Relaxed structures: CdZn3S2Se2

One point defect at a time was put into CdZn3S2Se2: Zn vacancy (next to 4 Se); Cd vacancy. The perfect cell has 32 atoms. Its lattice was held, and the atoms relaxed.

CdZn3S2Se2 (P3m1), relaxed in PBE (GPAW):
{"group": "P3m1", "cell": {"a": 4.026, "c": 13.235}, "sites": [["Cd", "1a", 0, 0, 0.4929], ["S", "1a", 0, 0, 0.188], ["S", "1b", "1/3", "2/3", 0.4192], ["Se", "1a", 0, 0, 0.694], ["Se", "1c", "2/3", "1/3", 0.9458], ["Zn", "1a", 0, 0, 0.0102], ["Zn", "1b", "1/3", "2/3", 0.2413], ["Zn", "1c", "2/3", "1/3", 0.7585]]}

A neutral Zn vacancy (next to 4 Se) in CdZn3S2Se2 (P3m1), 32-atom cell, relaxed in PBE (GPAW):
{"group": "P3m1", "cell": {"a": 8.053, "c": 13.235}, "sites": [["Cd", "1c", "2/3", "1/3", 0.4931], ["Cd", "3d", 0.1677, 0.3355, 0.4971], ["S", "1b", "1/3", "2/3", 0.4185], ["S", "1c", "2/3", "1/3", 0.1875], ["S", "3d", 0.1664, 0.3328, 0.1877], ["S", "3d", 0.3318, 0.1659, 0.4202], ["Se", "1a", 0, 0, 0.9316], ["Se", "1c", "2/3", "1/3", 0.6951], ["Se", "3d", 0.0019, 0.5009, 0.9454], ["Se", "3d", 0.1628, 0.3257, 0.6959], ["Zn", "1b", "1/3", "2/3", 0.2402], ["Zn", "1c", "2/3", "1/3", 0.0086], ["Zn", "3d", 0.0059, 0.5029, 0.7574], ["Zn", "3d", 0.1595, 0.3189, 0.0096], ["Zn", "3d", 0.3332, 0.1666, 0.2422]]}

A neutral Cd vacancy in CdZn3S2Se2 (P3m1), 32-atom cell, spin-polarized, relaxed in PBE (GPAW):
{"group": "P3m1", "cell": {"a": 8.053, "c": 13.235}, "sites": [["Cd", "3d", 0.01, 0.505, 0.4867], ["S", "1a", 0, 0, 0.1885], ["S", "1c", "2/3", "1/3", 0.4212], ["S", "3d", 0.0005, 0.5003, 0.1896], ["S", "3d", 0.1562, 0.3125, 0.4233], ["Se", "1a", 0, 0, 0.6808], ["Se", "1b", "1/3", "2/3", 0.9449], ["Se", "3d", 0.3332, 0.1666, 0.9449], ["Se", "3d", 0.5008, 0.0016, 0.6921], ["Zn", "1a", 0, 0, 0.0123], ["Zn", "1b", "1/3", "2/3", 0.7558], ["Zn", "1c", "2/3", "1/3", 0.2435], ["Zn", "3d", 0, 0.5, 0.0123], ["Zn", "3d", 0.166, 0.3321, 0.2485], ["Zn", "3d", 0.3204, 0.1602, 0.756]]}
